Computed properties of Pd4S3O (I-42m)

This crystal was derived from PdO (P42/mmc) by replacing 75% of the O by S in an ordered pattern.

How was it computed?
The geometry is from r2SCAN (VASP, 520 eV cutoff) under symmetry constraints. Values from PBEsol (VASP) follow a separate relaxation.

Computing times, on virtual CPUs of a shared Intel Xeon server
Method | k-points | One run
r2SCAN (VASP) | 9×9×9 | not given
PBEsol (VASP) | 9×9×9 | not given
PBEsol+DMFT (w2dynamics) | 8×8×8 | 7.9 min on 8 CPUs
One run is the wall time to compute the 8-atom cell from scratch, at fixed geometry with those k-points, plus any analysis of its bands, orbitals and charges, which differs between methods. DMFT's k-points and times are for primitive cells, which can have fewer atoms, and one run covers its bands and all the iterations of its loop.

The formation energy's elemental references include the S8 molecule. The thermal expansion is from quasi-harmonic theory to first order, for the perfect crystal. Against 74 measured crystals, r2SCAN's mean coefficient was typically 10% off, and one time in ten 30% or more. PBEsol's was no worse, at 9% and 21%. The phonons were computed in supercells, with k-meshes of their own and a smearing of 0.3 eV. The learned potential's expansion is only a rough guide: typically 10% off PBEsol's, and at times a third or more. A metal's electrons add a small part, which the learned potential leaves out. The heat capacity is that of harmonic phonons and any free electrons at the static lattice, with the work of expansion. Against 65 measured crystals, the heat capacity in r2SCAN or PBEsol was typically 1.5% off, and one time in ten 5% or more.

Where are the atoms?
The crystal is tetragonal (I-42m). Its primitive cell in POSCAR format:
Pd4S3O
1.0
-3.3662 3.3662 0
-3.3662 -3.3662 0
3.3662 0 6.0063
S O Pd
3 1 4
Direct
0.1321 0.1321 0.2642
0.6179 0.6179 0.2358
0.375 0.375 0.75
0.875 0.875 0.75
0.2351 0.7567 0.9918
0.7567 0.2351 0.9918
0.9933 0.9933 0.5082
0.5149 0.5149 0.5082

What does the calculation predict?
Formation energy (eV/atom): r2SCAN gives −0.475, PBEsol gives −0.411
Volume per atom (Å³): r2SCAN gives 17.02, PBEsol gives 16.59
Mean linear thermal expansion coefficient at 300 K (10⁻⁶/K): r2SCAN gives 4.78, PBEsol gives 3.71
Heat capacity at constant pressure at 300 K (J/(K·mol of atoms)): r2SCAN gives 21.7, PBEsol gives 21.6

It has no band gap in r2SCAN, and the states at the Fermi level are mainly Pd d. The machine-learned potential PET-OMAD-S disagrees on the mean linear thermal expansion coefficient at 300 K, giving 7.06 × 10⁻⁶/K. Dynamical mean-field theory (PBEsol+DMFT in w2dynamics; U = 5.2 eV and J = 0.7 eV on Pd d; a static U of 8 eV on O p and 3 eV on S p) describes the paramagnet at 600 K. Such results depend on U and J, and some true Mott insulators stay metals. The paramagnet is a Fermi liquid. It has a mass enhancement of 1.1 and no large unscreened d moment.

What is known of its stability?
At 0 K, r2SCAN finds no imaginary vibration at the zone centre. Its r2SCAN energy of mixing from PdO and PdS in the P42/mmc structure is +38 meV/atom.